Relaxed structures: W5GeSi9

A uniaxial stress strained W5GeSi9 along [010]. Positive strain is tensile. Indices refer to the conventional cell of the ordered crystal (Imm2). On the tetragonal axes of the simpler crystal in which Si and Ge aren't told apart, [010] is of the type <100>. The atoms and the rest of the lattice relaxed, so that the only stress is the imposed one.

W5GeSi9 (Imm2), -1.2% uniaxial strain along [010], relaxed in PBEsol (GPAW):
{"group": "Imm2", "cell": {"a": 3.226, "b": 15.903, "c": 7.875}, "sites": [["Ge", "2a", 0, 0, 0.3336], ["Si", "2a", 0, 0, 0.6676], ["Si", "4d", 0, 0.2, 0.3352], ["Si", "4d", 0, 0.2001, 0.6664], ["Si", "4d", 0, 0.3979, 0.6623], ["Si", "4d", 0, 0.3998, 0.334], ["W", "2a", 0, 0, 0.9974], ["W", "4d", 0, 0.2003, 0.0001], ["W", "4d", 0, 0.3985, 0.0026]]}

W5GeSi9 (Imm2), -2.4% uniaxial strain along [010], relaxed in PBEsol (GPAW):
{"group": "Imm2", "cell": {"a": 3.238, "b": 15.71, "c": 7.889}, "sites": [["Ge", "2a", 0, 0, 0.3334], ["Si", "2a", 0, 0, 0.6678], ["Si", "4d", 0, 0.2, 0.3351], ["Si", "4d", 0, 0.2001, 0.6666], ["Si", "4d", 0, 0.398, 0.6624], ["Si", "4d", 0, 0.3998, 0.3338], ["W", "2a", 0, 0, 0.9973], ["W", "4d", 0, 0.2003, 0.0001], ["W", "4d", 0, 0.3986, 0.0027]]}

W5GeSi9 (Imm2), -3.6% uniaxial strain along [010], relaxed in PBEsol (GPAW):
{"group": "Imm2", "cell": {"a": 3.25, "b": 15.517, "c": 7.905}, "sites": [["Ge", "2a", 0, 0, 0.3332], ["Si", "2a", 0, 0, 0.668], ["Si", "4d", 0, 0.2, 0.335], ["Si", "4d", 0, 0.2001, 0.6667], ["Si", "4d", 0, 0.398, 0.6624], ["Si", "4d", 0, 0.3997, 0.3337], ["W", "2a", 0, 0, 0.9972], ["W", "4d", 0, 0.2003, 0.0001], ["W", "4d", 0, 0.3986, 0.0028]]}

W5GeSi9 (Imm2), -3.6% uniaxial strain along [010], other dimensions held, relaxed in PBEsol (GPAW):
{"group": "Imm2", "cell": {"a": 3.216, "b": 15.517, "c": 7.861}, "sites": [["Ge", "2a", 0, 0, 0.333], ["Si", "2a", 0, 0, 0.6682], ["Si", "4d", 0, 0.2, 0.3347], ["Si", "4d", 0, 0.2001, 0.667], ["Si", "4d", 0, 0.398, 0.6628], ["Si", "4d", 0, 0.3998, 0.3334], ["W", "2a", 0, 0, 0.9974], ["W", "4d", 0, 0.2003, 0.0001], ["W", "4d", 0, 0.3986, 0.0027]]}
